Bi2RuTiO6 (R-3m)

Bi2RuTiO6 was modelled from Bi2RuFeO6 (R-3m; itself made from BiFeO3 by substitution) by replacing Fe by Ti.

Method
VASP relaxed the cell in r2SCAN, with PBE PAW potentials (O, Ti_sv, Ru_pv, Bi_d), a 520 eV cutoff, Gaussian smearing of 0.1 eV. A copy was also relaxed with PBEsol (GPAW) and the machine-learned potential MACE-MPA-0.

Computing times, on virtual CPUs of a shared Intel Xeon server
Method | k-points | One run
r2SCAN (VASP) | 7×7×7 | not given
r2SCAN (GPAW) | 7×7×7 | 5.7 min on 8 CPUs
PBEsol (GPAW) | 7×7×7 | 2.9 min on 4 CPUs
rSCAN (VASP) | 7×7×7 | not given
MACE-MPA-0 | n/a | under 1 s on 1 CPU
One run is the wall time to compute the 10-atom cell from scratch, at fixed geometry with those k-points, plus any analysis of its bands, orbitals and charges, which differs between methods.

A machine-learned potential finds that this structure, once disturbed, distorts and gains at least 52 meV per atom. Spin-orbit coupling is left out of the properties listed below, though the crystal holds Bi.

Structure
The crystal is trigonal (R-3m). Its primitive cell in POSCAR format:
Bi2RuTiO6
1.0
2.7434 1.5839 4.9218
-2.7434 1.5839 4.9218
0 -3.1678 4.9218
O Ti Ru Bi
6 1 1 2
Direct
0.7456 0.7456 0.2204
0.2204 0.7456 0.7456
0.7456 0.2204 0.7456
0.2544 0.2544 0.7796
0.7796 0.2544 0.2544
0.2544 0.7796 0.2544
0.5 0.5 0.5
0 0 0
0.7824 0.7824 0.7824
0.2176 0.2176 0.2176

Ti has 6 O at 1.96 Å; Bi has 3 O at 2.34 Å; Ru has 6 O at 2.07 Å.

Properties
Method | Band gap (eV) | Formation energy (eV/atom) | Volume per atom (Å³)
r2SCAN | 0.02 | −1.639 | 12.83
PBEsol | 0.00 | −1.518 | 12.41
MACE-MPA-0 | n/a | n/a | 13.14

The r2SCAN gap is so narrow that the bands may be crossed or inverted.

Stability
At 0 K, MACE-MPA-0 finds it unstable, with imaginary vibration at the zone centre (down to 177i cm⁻¹).